Relaxed structures: Sn2GeTe4

In Sn2GeTe4, one Sn atom in 10 was replaced by Al, Sb or Bi. All runs used one cell of 35 atoms, in which the atoms and the lattice relaxed.

Sn2GeTe4 (P-1), relaxed in HSE06:
{"group": "P-1", "cell": {"a": 4.16, "b": 7.354, "c": 8.25, "alpha": 115.93, "beta": 104.55, "gamma": 90.31}, "sites": [["Ge", "1a", 0, 0, 0], ["Sn", "2i", 0.2551, 0.2749, 0.5127], ["Te", "2i", 0.1166, 0.447, 0.2354], ["Te", "2i", 0.3801, 0.0389, 0.7562]]}

Al substituting for Sn in Sn2GeTe4 (P-1), 1 in 10, relaxed in r2SCAN:
35
Lattice="-8.0368 6.2686 0.0163 4.6657 6.2806 6.5496 3.3695 8.3445 -6.5248" pbc="T T T"
Sn -1.513 10.464 -4.688
Sn -1.459 14.611 -4.712
Te 3.777 8.339 -3.629
Te -4.293 10.462 -3.567
Te -0.393 8.334 -2.907
Te -0.367 12.531 -2.877
Te -0.355 16.704 -2.889
Sn -3.217 8.352 -1.779
Sn 4.826 10.425 -1.783
Sn -3.212 12.551 -1.733
Te -5.943 8.347 -0.247
Te 2.072 14.645 -0.22
Te 2.072 18.816 -0.243
Te 2.245 6.415 -0.082
Te 2.266 10.29 -0.105
Ge -0.04 4.072 -0.005
Ge -0.064 8.35 -0.031
Ge -0.02 16.725 0.008
Ge -0.079 12.713 0.061
Te -2.047 2.104 0.297
Te -2.048 6.261 0.274
Te -2.07 10.432 0.291
Te 5.963 12.533 0.275
Te -2.103 14.619 0.335
Sn -4.822 10.459 1.814
Sn 3.179 12.499 1.802
Al 3.011 8.366 1.859
Te 0.394 4.176 2.928
Te 0.483 8.372 2.886
Te 0.382 12.54 2.942
Te 4.203 10.292 3.493
Te -3.823 12.682 3.505
Sn 1.48 6.277 4.737
Sn 1.467 10.432 4.769
Ge -3.348 12.552 6.485

Al substituting for Sn in Sn2GeTe4 (P-1), 1 in 10, relaxed in PBEsol:
35
Lattice="-7.8936 6.1802 0.007 4.588 6.1895 6.4602 3.2903 8.2116 -6.408" pbc="T T T"
Sn -1.506 14.387 -4.652
Sn -1.51 10.305 -4.643
Te 3.607 8.203 -3.558
Te -4.284 10.286 -3.503
Te -0.312 8.228 -2.868
Te -0.318 12.341 -2.832
Te -0.332 16.428 -2.831
Sn -3.117 8.223 -1.737
Sn 4.736 10.261 -1.731
Sn -3.127 12.351 -1.711
Te -5.841 8.237 -0.299
Te 2.012 14.421 -0.243
Te 2.151 6.301 -0.129
Te 2.13 10.195 -0.131
Ge 0.015 4.114 -0.023
Ge -0.026 8.227 -0.013
Ge -0.047 12.378 0.079
Ge -0.051 16.447 0.054
Te -2.003 2.071 0.333
Te -2.015 6.163 0.328
Te -2.038 10.269 0.342
Te 5.837 12.35 0.333
Te -2.154 14.389 0.4
Al 3.023 8.252 1.798
Sn -4.774 10.3 1.806
Sn 3.106 12.346 1.807
Te 0.466 8.262 2.843
Te 0.308 4.136 2.888
Te 0.308 12.348 2.945
Te -3.691 12.505 3.448
Te 4.207 10.157 3.456
Sn 1.472 6.2 4.687
Sn 1.491 10.278 4.723
Te -1.283 10.3 6.136
Ge -3.296 12.382 6.377

Al substituting for Sn in Sn2GeTe4 (P-1), 1 in 10, relaxed in HSE06:
35
Lattice="-8.0091 6.235 0.0156 4.6522 6.2494 6.5214 3.356 8.2979 -6.4892" pbc="T T T"
Sn -1.523 10.408 -4.67
Sn -1.475 14.529 -4.691
Te 3.758 8.291 -3.599
Te -4.281 10.403 -3.544
Te -0.391 8.292 -2.901
Te -0.365 12.462 -2.869
Te -0.361 16.604 -2.871
Sn -3.195 8.305 -1.765
Sn 4.818 10.368 -1.766
Sn -3.187 12.478 -1.721
Te -5.922 8.301 -0.245
Te 2.063 14.567 -0.215
Te 2.063 18.713 -0.239
Te 2.244 6.384 -0.078
Te 2.255 10.249 -0.104
Ge -0.033 4.066 -0.004
Ge -0.064 8.304 -0.024
Ge -0.024 16.624 0.021
Ge -0.072 12.62 0.059
Te -2.034 2.098 0.303
Te -2.036 6.227 0.286
Te -2.059 10.375 0.301
Te 5.94 12.463 0.283
Te -2.099 14.535 0.338
Al 2.994 8.324 1.847
Sn -4.817 10.405 1.813
Sn 3.16 12.436 1.799
Te 0.392 4.158 2.92
Te 0.481 8.335 2.876
Te 0.383 12.475 2.932
Te 4.193 10.236 3.465
Te -3.806 12.623 3.481
Sn 1.488 6.253 4.719
Sn 1.478 10.379 4.751
Ge -3.339 12.493 6.462

Sb substituting for Sn in Sn2GeTe4 (P-1), 1 in 10, relaxed in r2SCAN:
35
Lattice="-8.0319 6.2895 -0.0085 4.6809 6.2981 6.6174 3.3403 8.3638 -6.5609" pbc="T T T"
Ge 3.346 8.382 -6.507
Sn -1.489 10.473 -4.765
Sn -1.468 14.669 -4.739
Te 3.74 8.379 -3.61
Te -4.293 10.474 -3.648
Te -0.419 8.362 -2.946
Te -0.403 12.557 -2.925
Te -0.391 16.766 -2.914
Sn -3.226 8.37 -1.813
Sn 4.815 10.472 -1.768
Sn -3.225 12.551 -1.794
Te 2.08 6.278 -0.244
Te -5.965 8.392 -0.245
Te 2.089 10.483 -0.238
Te 2.073 14.67 -0.218
Te 2.075 18.878 -0.198
Ge -0.01 4.16 0.045
Ge -0.008 8.38 -0.025
Ge -0.023 12.575 0.01
Ge -0.007 16.764 0.022
Te -2.081 2.09 0.261
Te -2.092 6.277 0.269
Te -2.096 10.48 0.266
Te 5.937 12.553 0.311
Te -2.055 14.657 0.267
Sn -4.827 10.49 1.811
Sn 3.181 12.567 1.828
Sb 3.225 8.382 1.861
Te 0.397 4.206 2.965
Te 0.453 8.392 2.953
Te 0.384 12.568 2.969
Te 4.272 10.479 3.686
Te -3.756 12.575 3.669
Sn 1.47 6.283 4.827
Sn 1.454 10.503 4.832

Sb substituting for Sn in Sn2GeTe4 (P-1), 1 in 10, relaxed in PBEsol:
35
Lattice="-7.9321 6.2043 -0.0103 4.6249 6.2137 6.521 3.2802 8.2289 -6.4294" pbc="T T T"
Ge 3.276 8.239 -6.4
Sn -1.515 10.32 -4.681
Sn -1.511 14.45 -4.651
Te -4.302 10.32 -3.56
Te 3.626 8.246 -3.513
Te 3.613 12.371 -3.495
Te -0.367 8.244 -2.894
Te -0.36 12.371 -2.865
Sn -3.156 8.249 -1.753
Sn 4.777 10.307 -1.701
Sn -3.16 12.368 -1.733
Te 2.043 6.202 -0.263
Te -5.896 8.279 -0.285
Te 2.05 10.325 -0.245
Te 2.022 14.461 -0.234
Ge -0.018 4.108 0.039
Ge -0.018 8.255 0.006
Ge -0.025 12.376 0.04
Ge -0.014 16.536 0.05
Te -2.05 2.058 0.298
Te -2.063 6.183 0.317
Te -2.074 10.319 0.329
Te -2.036 14.439 0.331
Te 5.859 12.366 0.384
Sb 3.165 8.263 1.816
Sn -4.81 10.34 1.781
Sn 3.104 12.401 1.816
Te 0.392 8.274 2.92
Te 0.321 12.397 2.952
Te -3.633 8.283 3.58
Te 4.271 10.335 3.635
Te -3.659 12.394 3.615
Sn 1.478 6.193 4.76
Sn 1.471 10.348 4.77
Te -1.26 10.379 6.216

Sb substituting for Sn in Sn2GeTe4 (P-1), 1 in 10, relaxed in HSE06:
35
Lattice="-8.0038 6.2608 -0.0122 4.6684 6.2705 6.5872 3.322 8.3211 -6.5186" pbc="T T T"
Ge 3.326 8.342 -6.469
Sn -1.501 10.423 -4.74
Sn -1.48 14.6 -4.71
Te 3.722 8.339 -3.574
Te -4.286 10.428 -3.625
Te -0.419 8.321 -2.941
Te -0.401 12.494 -2.917
Te -0.388 16.685 -2.901
Sn -3.208 8.33 -1.803
Sn -3.204 12.49 -1.78
Sn 4.81 10.42 -1.746
Te 2.08 6.249 -0.238
Te -5.948 8.354 -0.247
Te 2.094 10.43 -0.229
Te 2.062 14.6 -0.212
Te 2.06 18.794 -0.19
Ge -0.009 4.146 0.046
Ge -0.01 8.343 -0.022
Ge -0.024 12.514 0.01
Ge -0.011 16.68 0.027
Te -2.078 2.085 0.262
Te -2.086 6.249 0.275
Te -2.091 10.431 0.271
Te 5.911 12.487 0.328
Te -2.043 14.583 0.271
Sn -4.825 10.441 1.799
Sn 3.154 12.507 1.821
Sb 3.205 8.343 1.865
Te 0.465 8.354 2.945
Te 0.396 4.184 2.96
Te 0.378 12.509 2.957
Te -3.742 12.513 3.65
Te 4.254 10.432 3.667
Sn 1.477 6.25 4.812
Sn 1.457 10.46 4.818

Bi substituting for Sn in Sn2GeTe4 (P-1), 1 in 10, relaxed in r2SCAN:
35
Lattice="-8.0218 6.3095 -0.0057 4.6718 6.3171 6.6242 3.3458 8.4 -6.5868" pbc="T T T"
Ge 3.339 8.404 -6.529
Sn -1.47 10.512 -4.778
Sn -1.456 14.726 -4.755
Te -4.287 10.512 -3.678
Te 3.741 8.419 -3.619
Te -0.415 8.412 -2.955
Te -0.392 12.606 -2.959
Te -0.382 16.82 -2.939
Sn -3.224 8.399 -1.824
Sn 4.822 10.528 -1.796
Sn -3.223 12.592 -1.824
Te 2.09 6.272 -0.264
Te 2.106 10.537 -0.261
Te -5.974 8.41 -0.242
Te 2.075 14.724 -0.227
Te 2.079 18.956 -0.195
Ge -0.019 4.169 0.024
Ge -0.016 8.425 -0.002
Ge -0.007 12.613 -0.01
Ge 0.012 16.848 0.014
Te -2.084 2.1 0.247
Te -2.016 14.708 0.206
Te -2.102 6.315 0.269
Te -2.092 10.521 0.252
Te 5.926 12.593 0.306
Sn -4.83 10.501 1.803
Sn 3.171 12.638 1.827
Bi 3.272 8.4 1.856
Te 0.394 4.218 2.975
Te 0.406 8.412 2.988
Te 0.368 12.609 2.955
Te 4.287 10.592 3.726
Te -3.732 12.527 3.718
Sn 1.463 6.294 4.825
Sn 1.444 10.54 4.815

Bi substituting for Sn in Sn2GeTe4 (P-1), 1 in 10, relaxed in PBEsol:
35
Lattice="-7.9231 6.2197 -0.0054 4.6114 6.2237 6.5262 3.2879 8.259 -6.463" pbc="T T T"
Ge 3.274 8.262 -6.411
Sn -1.497 10.347 -4.704
Sn -1.495 14.496 -4.671
Te -4.293 10.346 -3.596
Te 3.629 8.277 -3.531
Te 3.611 12.411 -3.526
Te -0.366 8.283 -2.906
Te -0.354 12.406 -2.899
Sn -3.155 8.272 -1.767
Sn -3.155 12.392 -1.766
Sn 4.785 10.353 -1.737
Te 2.037 6.186 -0.296
Te -5.906 8.289 -0.282
Te 2.056 10.369 -0.282
Te 2.019 14.499 -0.253
Te 2.03 18.667 -0.217
Ge -0.024 4.122 0.038
Ge -0.011 8.287 0.02
Ge -0.012 12.395 0.018
Ge 0.001 16.598 0.028
Te -2.056 2.063 0.28
Te -2.069 6.21 0.315
Te -2.074 10.353 0.312
Te -1.996 14.48 0.26
Te 5.844 12.394 0.371
Bi 3.204 8.275 1.829
Sn -4.816 10.349 1.77
Sn 3.09 12.453 1.805
Te 0.303 12.423 2.933
Te 0.339 8.287 2.954
Te -3.632 8.301 3.583
Te 4.284 10.442 3.667
Te -3.639 12.334 3.665
Sn 1.469 6.197 4.762
Sn 1.46 10.379 4.755

Bi substituting for Sn in Sn2GeTe4 (P-1), 1 in 10, relaxed in HSE06:
35
Lattice="-7.9936 6.2754 -0.0055 4.6566 6.2846 6.5926 3.334 8.3543 -6.5523" pbc="T T T"
Ge 3.327 8.364 -6.491
Sn -1.478 10.454 -4.758
Sn -1.462 14.65 -4.731
Te -4.275 10.461 -3.665
Te 3.731 8.377 -3.592
Te -0.39 12.536 -2.955
Te -0.417 8.367 -2.949
Te -0.378 16.728 -2.926
Sn -3.208 8.353 -1.816
Sn 4.82 10.473 -1.78
Sn -3.2 12.522 -1.813
Te 2.089 6.234 -0.262
Te 2.113 10.48 -0.259
Te -5.962 8.364 -0.24
Te 2.066 14.646 -0.226
Te 2.071 18.86 -0.192
Ge -0.02 4.155 0.029
Ge -0.019 8.38 0
Ge -0.007 12.537 -0.012
Ge 0.014 16.759 0.014
Te -2.079 2.091 0.25
Te -2.002 14.627 0.203
Te -2.096 6.282 0.275
Te -2.084 10.465 0.257
Te 5.903 12.522 0.313
Sn -4.829 10.444 1.793
Sn 3.144 12.57 1.815
Bi 3.26 8.353 1.853
Te 0.363 12.537 2.936
Te 0.393 4.198 2.971
Te 0.421 8.366 2.978
Te 4.271 10.54 3.706
Te -3.721 12.452 3.704
Sn 1.47 6.26 4.812
Sn 1.451 10.488 4.794
